Relaxed structures: NbWMo2S8

One point defect at a time was put into NbWMo2S8: S vacancy (site 4 of 8); W-on-Mo antisite (site 1 of 2). The perfect cell has 36 atoms. Its lattice was held, and the atoms relaxed.

A neutral S vacancy (site 4 of 8) in NbWMo2S8 (P3m1), 36-atom cell, relaxed in PBE+D3(BJ) (VASP):
{"group": "P31m", "cell": {"a": 5.519, "c": 24.017}, "sites": [["Mo", "1a", 0, 0, 0.8752], ["Mo", "2b", "1/3", "2/3", 0.8753], ["Mo", "3c", 0, 0.3333, 0.6252], ["Nb", "3c", 0, 0.3417, 0.1259], ["S", "1a", 0, 0, 0.189], ["S", "1a", 0, 0, 0.5605], ["S", "1a", 0, 0, 0.6898], ["S", "2b", "1/3", "2/3", 0.0579], ["S", "2b", "1/3", "2/3", 0.1927], ["S", "2b", "1/3", "2/3", 0.5605], ["S", "2b", "1/3", "2/3", 0.6898], ["S", "3c", 0, 0.3328, 0.3095], ["S", "3c", 0, 0.3329, 0.9399], ["S", "3c", 0, 0.3335, 0.8106], ["S", "3c", 0, 0.3335, 0.4395], ["W", "1a", 0, 0, 0.3745], ["W", "2b", "1/3", "2/3", 0.3744]]}

A neutral W-on-Mo antisite (site 1 of 2) in NbWMo2S8 (P3m1), 36-atom cell, relaxed in PBE+D3(BJ) (VASP):
{"group": "P31m", "cell": {"a": 5.519, "c": 24.017}, "sites": [["Mo", "2b", "1/3", "2/3", 0.6253], ["Mo", "3c", 0, 0.6667, 0.8752], ["Nb", "1a", 0, 0, 0.1246], ["Nb", "2b", "1/3", "2/3", 0.1246], ["S", "1a", 0, 0, 0.3098], ["S", "1a", 0, 0, 0.4399], ["S", "1a", 0, 0, 0.8106], ["S", "1a", 0, 0, 0.9398], ["S", "2b", "1/3", "2/3", 0.3098], ["S", "2b", "1/3", "2/3", 0.4399], ["S", "2b", "1/3", "2/3", 0.8106], ["S", "2b", "1/3", "2/3", 0.9398], ["S", "3c", 0, "2/3", 0.0578], ["S", "3c", 0, "2/3", 0.1915], ["S", "3c", 0, 0.6671, 0.6901], ["S", "3c", 0, 0.6671, 0.5606], ["W", "1a", 0, 0, 0.6253], ["W", "3c", 0, 0.6667, 0.3749]]}
